Magnetic moments of BaSr2Mn6O12 (P3)

The starting structure is that of BaSr2In6O12 (P3), with In replaced by Mn.

Method
VASP relaxed the atoms and the lattice in PBE+U, with PBE PAW potentials (O, Mn_pv, Sr_sv, Ba_sv_GW), a 520 eV cutoff, Gaussian smearing of 0.05 eV, U = 3.9 eV on Mn d and 3×3×7 k-points along the computed cell's own vectors. r2SCAN was run once at that geometry, with no U, from the same starting spins. The spins are collinear and spin–orbit coupling is left out, so no moment has an orbital part. An atom's moment is the part within a sphere round it, so the atoms' moments needn't add up to the cell's. In a test, such moments on V to Ni lay typically 0.2 to 0.4 μB from measured ordered moments. In a test, a search of spin orders like the one below ended with antiparallel spins for three in four known antiferromagnets, and with parallel ones for seven in eight ferromagnets.

Computing times, on virtual CPUs of a shared Intel Xeon server
Method | k-points | Work | Runs | Total CPU time
PBE+U (VASP) | 3×3×7 | 1 cell of 21 atoms, relaxed | 4 | 2 h
r2SCAN (VASP) | 3×3×7 | 1 cell of 21 atoms, fixed geometry | 1 | 44 min
A total includes any relaxation, mostly from another method's geometry, and further runs for band edges, spin states, other properties or references, whose cells and meshes can differ.

The PBE+U formation energy is against the pure elements, each relaxed by the same method but with no U on Mn. It includes the fitted corrections of Wang et al. (2021) that the Materials Project uses: −0.687 eV for each O and −1.668 eV for each Mn. In a test on known compounds, such values lay typically 0.05 eV per atom from measured enthalpies, and over 0.18 in one case of ten. It doesn't show whether the crystal is stable against other compounds.

Results
Property | Method and value
Net spin moment of the 21-atom cell | PBE+U gives 24.00 μB, r2SCAN gives 24.00 μB
Formation energy | PBE+U gives −2.282 eV/atom
Volume | PBE+U gives 12.24 Å³ per atom

In PBE+U the state given has parallel spins, and a gap at the computed k-points. Its spins started with sizes of 5 μB on Mn. The crystal was first relaxed from a start with parallel spins, and two other patterns of signs were then tried at that geometry. The first state is the one given. The nearest other had antiparallel spins that don't cancel, with a net moment of 8.00 μB for this cell, and lay 25 meV per atom of Mn above it. An order that wasn't tried may lie lower. The relaxation kept the symmetry of the atoms and their starting spins. Any distortions of under 0.02 Å were then averaged out.

Structure
The crystal is trigonal, P3 (No. 143), with a = 9.531 Å, c = 3.269 Å. These and the sites are of the conventional cell, and the computed one has 21 atoms.

Element | Site | Position | Spin moment in PBE+U (μB) | Spin moment in r2SCAN (μB)
O | 3d | 0.1166, 0.5239, 0.1965 | −0.07 | −0.01
O | 3d | 0.5904, 0.1125, 0.7026 | −0.08 | −0.01
O | 3d | 0.3218, 0.1259, 0.2990 | −0.04 | 0.01
O | 3d | 0.1800, 0.2950, 0.8072 | −0.04 | 0.03
Mn | 3d | 0.6488, 0.0033, 0.2668 | 4.01 | 3.86
Mn | 3d | 0.0007, 0.3514, 0.7732 | 3.98 | 3.82
Sr | 1c | 2/3, 1/3, 0.2073 | 0.00 | 0.01
Sr | 1b | 1/3, 2/3, 0.6983 | 0.00 | 0.01
Ba | 1a | 0, 0, 0.3103 | 0.01 | 0.01